Relaxed structures: MoCu5

Biaxial strain was applied to MoCu5 in the (0001) plane. Positive strain is tensile. The atoms and the rest of the lattice relaxed, so that the only stress is the imposed one.

MoCu5 (R-3c), relaxed in LDA (VASP):
{"group": "R-3c", "cell": {"a": 4.412, "c": 25.242}, "sites": [["Cu", "12c", 0, 0, 0.165], ["Cu", "18e", 0, 0.3255, 0.75], ["Mo", "6b", 0, 0, 0]]}

MoCu5 (R-3c), relaxed in r2SCAN+rVV10 (VASP):
{"group": "R-3c", "cell": {"a": 4.464, "c": 25.52}, "sites": [["Cu", "12c", 0, 0, 0.165], ["Cu", "18e", 0, 0.3255, 0.75], ["Mo", "6b", 0, 0, 0]]}

MoCu5 (R-3c), -1.5% biaxial strain in the (0001) plane, relaxed in LDA (VASP):
{"group": "R-3c", "cell": {"a": 4.346, "c": 25.578}, "sites": [["Cu", "12c", 0, 0, 0.1652], ["Cu", "18e", 0, 0.3272, 0.25], ["Mo", "6b", 0, 0, 0]]}

MoCu5 (R-3c), -1.5% biaxial strain in the (0001) plane, relaxed in PBEsol (SIESTA):
{"group": "R-3c", "cell": {"a": 4.386, "c": 25.723}, "sites": [["Cu", "12c", 0, 0, 0.1653], ["Cu", "18e", 0, 0.3277, 0.25], ["Mo", "6b", 0, 0, 0]]}

MoCu5 (R-3c), +1.5% biaxial strain in the (0001) plane, relaxed in LDA (VASP):
{"group": "R-3c", "cell": {"a": 4.479, "c": 24.901}, "sites": [["Cu", "12c", 0, 0, 0.1649], ["Cu", "18e", 0, 0.3236, 0.75], ["Mo", "6b", 0, 0, 0]]}

MoCu5 (R-3c), +1.5% biaxial strain in the (0001) plane, relaxed in PBEsol (SIESTA):
{"group": "R-3c", "cell": {"a": 4.519, "c": 25.121}, "sites": [["Cu", "12c", 0, 0, 0.1649], ["Cu", "18e", 0, 0.3247, 0.75], ["Mo", "6b", 0, 0, 0]]}

MoCu5 (R-3c), +3% biaxial strain in the (0001) plane, relaxed in LDA (VASP):
{"group": "R-3c", "cell": {"a": 4.545, "c": 24.555}, "sites": [["Cu", "12c", 0, 0, 0.1646], ["Cu", "18e", 0, 0.3213, 0.25], ["Mo", "6b", 0, 0, 0]]}

MoCu5 (R-3c), +3% biaxial strain in the (0001) plane, relaxed in r2SCAN+rVV10 (VASP):
{"group": "R-3c", "cell": {"a": 4.598, "c": 24.828}, "sites": [["Cu", "12c", 0, 0, 0.1646], ["Cu", "18e", 0, 0.3216, 0.75], ["Mo", "6b", 0, 0, 0]]}

MoCu5 (R-3c), +3% biaxial strain in the (0001) plane, relaxed in PBEsol (SIESTA):
{"group": "R-3c", "cell": {"a": 4.586, "c": 24.802}, "sites": [["Cu", "12c", 0, 0, 0.1647], ["Cu", "18e", 0, 0.3229, 0.25], ["Mo", "6b", 0, 0, 0]]}

MoCu5 (R-3c), +3% biaxial strain in the (0001) plane, other dimensions held, relaxed in LDA (VASP):
{"group": "R-3c", "cell": {"a": 4.545, "c": 25.242}, "sites": [["Cu", "12c", 0, 0, 0.1649], ["Cu", "18e", 0, 0.3242, 0.25], ["Mo", "6b", 0, 0, 0]]}

MoCu5 (R-3c), +3% biaxial strain in the (0001) plane, other dimensions held, relaxed in PBEsol (SIESTA):
{"group": "R-3c", "cell": {"a": 4.586, "c": 25.41}, "sites": [["Cu", "12c", 0, 0, 0.1651], ["Cu", "18e", 0, 0.3252, 0.25], ["Mo", "6b", 0, 0, 0]]}
